Relaxed structures: Sr2TiSnO6

A uniaxial stress strained Sr2TiSnO6 along [001]. Positive strain is tensile. The atoms and the rest of the lattice relaxed, so that the only stress is the imposed one.

Sr2TiSnO6 (I4/m), +1% uniaxial strain along [001], relaxed in PBE (VASP):
{"group": "I4/m", "cell": {"a": 5.638, "c": 8.198}, "sites": [["O", "4e", 0, 0, 0.244], ["O", "8h", 0.2003, 0.2867, 0], ["Sn", "2b", 0, 0, 0.5], ["Sr", "4d", 0, 0.5, 0.25], ["Ti", "2a", 0, 0, 0]]}

Sr2TiSnO6 (I4/m), +2% uniaxial strain along [001], relaxed in PBE (VASP):
{"group": "I4/m", "cell": {"a": 5.622, "c": 8.279}, "sites": [["O", "4e", 0, 0, 0.2443], ["O", "8h", 0.1987, 0.288, 0], ["Sn", "2b", 0, 0, 0.5], ["Sr", "4d", 0, 0.5, 0.25], ["Ti", "2a", 0, 0, 0]]}

Sr2TiSnO6 (I4/m), +3% uniaxial strain along [001], relaxed in PBE (VASP):
{"group": "I4/m", "cell": {"a": 5.606, "c": 8.361}, "sites": [["O", "4e", 0, 0, 0.2446], ["O", "8h", 0.1971, 0.2892, 0], ["Sn", "2b", 0, 0, 0.5], ["Sr", "4d", 0, 0.5, 0.25], ["Ti", "2a", 0, 0, 0]]}

Sr2TiSnO6 (I4/m), +3% uniaxial strain along [001], other dimensions held, relaxed in PBE (VASP):
{"group": "I4/m", "cell": {"a": 5.655, "c": 8.361}, "sites": [["O", "4e", 0, 0, 0.2444], ["O", "8h", 0.1995, 0.2869, 0], ["Sn", "2b", 0, 0, 0.5], ["Sr", "4d", 0, 0.5, 0.25], ["Ti", "2a", 0, 0, 0]]}
